Computed properties of Ti4Ru5Sn (P4/mmm)

The starting structure is a calculated one from the Alexandria database (agm006110695).

The geometry is from r2SCAN (our DFT code, 500 eV cutoff) under symmetry constraints. Single-point runs followed with the hybrid HISS (our DFT code). Values from PBEsol (our DFT code) and the machine-learned potential PET-OMat-S follow a separate relaxation.

Computing times, on virtual CPUs of a shared AMD EPYC server
Method | k-points | One run
r2SCAN (our DFT code) | 11×11×2 | 48 s on 1 CPU
r2SCAN (VASP) | 11×11×2 | not given
PBEsol (our DFT code) | 11×11×2 | 33 s on 1 CPU
r2SCAN+D3(BJ)-ATM (our DFT code) | 11×11×2 | 45 s on 2 CPUs
HSE06 (our DFT code) | 10×10×2 | 58 s on 6 CPUs
HISS (our DFT code) | 10×10×2 | 45 s on 6 CPUs
PET-OMat-S | n/a | under 1 s on 1 CPU
One run is the wall time to compute the 10-atom cell from scratch, at fixed geometry with those k-points, plus any analysis of its bands, orbitals and charges, which differs between methods.

HISS tends to make a metal's bands too wide and its moments too large, so a GGA is often nearer to measurement. HISS is a doubly range-separated hybrid on PBE, with exact exchange only at middle range. The density of states is a broadened average over interpolated bands, and can be 20% or more from the value at the Fermi level itself.

Tetragonal, P4/mmm (No. 123), with a = 3.093 Å, c = 15.465 Å
Ti 2g (0, 0, 0.0983), 2g (0, 0, 0.2959)
Ru 1c (1/2, 1/2, 0), 2h (1/2, 1/2, 0.1971), 2h (1/2, 1/2, 0.3927)
Sn 1b (0, 0, 1/2)

At 0 K, PBEsol finds no imaginary vibration at the zone centre.

Property | r2SCAN | PBEsol | PET-OMat-S | HISS
Formation energy (eV/atom) | −0.714 | −0.641 | −0.618 | n/a
Volume per atom (Å³) | 14.80 | 14.53 | 15.05 | n/a
Bulk modulus (GPa) | n/a | 230 | 201 | n/a
Density of states at E_F (states/eV per atom) | 0.18 | 0.21 | n/a | 0.09
Shear modulus (GPa) | n/a | 114 | 101 | n/a
Debye temperature from elasticity (K) | n/a | 475 | 450 | n/a
Highest phonon at Γ (cm⁻¹) | n/a | 371 | 363 | n/a

It has no band gap in r2SCAN, and the states at the Fermi level are mainly Ti d and Ru d. It has none in HSE06 or HISS either.